Computed properties of Rb3InI4 (Cmmm)

The starting structure is a calculated one from the Alexandria database (agm006021560).

Method
Our DFT code relaxed the cell in r2SCAN, with our DFT code's soft PAW datasets, plane waves to 500 eV, Gaussian smearing of 0.02 eV. That geometry also served for the hybrid HSE06 (VASP). A copy was also relaxed with PBEsol (our DFT code).

Computing times, on virtual CPUs of a shared AMD EPYC server
Method | k-points | One run
r2SCAN (our DFT code) | 3×3×6 | 58 s on 1 CPU
PBEsol (our DFT code) | 3×3×6 | 31 s on 1 CPU
SCAN (VASP) | 3×3×6 | not given
TASK (VASP) | 3×3×6 | not given
SOGGA11-X (VASP) | 2×2×3 | not given
HSE06 (VASP) | 2×2×3 | not given
One run is the wall time to compute the 8-atom cell from scratch, at fixed geometry with those k-points, plus any analysis of its bands, orbitals and charges, which differs between methods.

Spin-orbit coupling is left out of the properties listed below, though the crystal holds I. The formation energy's elemental references include the I2 molecule.

Properties
Property | Method and value
Band gap (eV) | r2SCAN gives 3.35, HSE06 gives 3.73, PBEsol gives 2.82
Formation energy (eV/atom) | r2SCAN gives −1.536, PBEsol gives −1.362
Volume per atom (Å³) | r2SCAN gives 48.68, PBEsol gives 46.23
Bulk modulus (GPa) | PBEsol gives 13

In r2SCAN the gap is nearly direct; the valence edge is mainly I p and In s; the conduction edge is mainly In p. SOGGA11-X typically makes a semiconductor's gap 1.6 eV too wide. The hybrid SOGGA11-X in the program VASP disagrees on the band gap, giving 5.19 eV. TASK in the program VASP disagrees on the band gap, giving 4.72 eV.

Stability
At 0 K, r2SCAN finds a vibration that is very soft or unstable, though local-orbital PBEsol in the program CP2K finds no imaginary vibration at the zone centre.

Structure
The crystal is orthorhombic (Cmmm). Its primitive cell in POSCAR format:
Rb3InI4
1.0
5.1634 -7.3004 0
5.1634 7.3004 0
0 0 5.1659
Rb In I
3 1 4
Direct
0 0 0
0 0.5 0.5
0.5 0 0.5
0.5 0.5 0
0.2594 0.2594 0.5
0.7406 0.7406 0.5
0.7449 0.2551 0
0.2551 0.7449 0